Crystal record: VTaC2 (I41/amd)

The starting structure is that of TaC (Fm-3m), with 1/2 of the Ta replaced by V in one ordered arrangement.

Method
Structure relaxed by PBEsol in the program VASP. Relaxed separately: the machine-learned potential PET-OMat-S.

Computing times, on virtual CPUs of a shared server
Method | k-points | One run
PBEsol (VASP) | 11×11×11 | 3.5 min on 1 CPU
PET-OMat-S | n/a | 1.4 s on 1 CPU
One run is the wall time to compute the 8-atom cell from scratch, at fixed geometry with those k-points, plus any analysis of its bands, orbitals and charges, which differs between methods.

The density of states is a broadened average over interpolated bands, and can be 20% or more from the value at the Fermi level itself. The formation energy's elemental references include diamond-cubic C. The k-mesh alone can make changes of about 3% in the density of states, so its trend here is hardly resolved.

Structure
The crystal is tetragonal (I41/amd). Its primitive cell in JSON:
{"lattice_angstrom": [[-2.1581, 4.2905, -2.1581], [2.1581, 4.2905, 2.1581], [2.1581, -4.2905, -2.1581]], "species": ["C", "C", "C", "C", "V", "V", "Ta", "Ta"], "fractional": [[0.2456, 0.2456, 0.0], [0.5044, 0.0044, 0.5], [0.7544, 0.7544, 0.0], [0.9956, 0.4956, 0.5], [0.0, 0.0, 0.0], [0.75, 0.25, 0.5], [0.25, 0.75, 0.5], [0.5, 0.5, 0.0]]}

Stability
At 0 K, PET-OMat-S finds it unstable, with imaginary vibration in a supercell of 64 atoms (down to 89i cm⁻¹).

Properties
Method | Formation energy (eV/atom) | Volume per atom (Å³) | Bulk modulus (GPa) | Density of states at E_F (states/eV per atom)
PBEsol | −0.548 | 9.99 | n/a | 0.49
PET-OMat-S | −0.519 | 10.27 | 294 | n/a

It has no band gap in PBEsol, and the states at the Fermi level are mainly V d.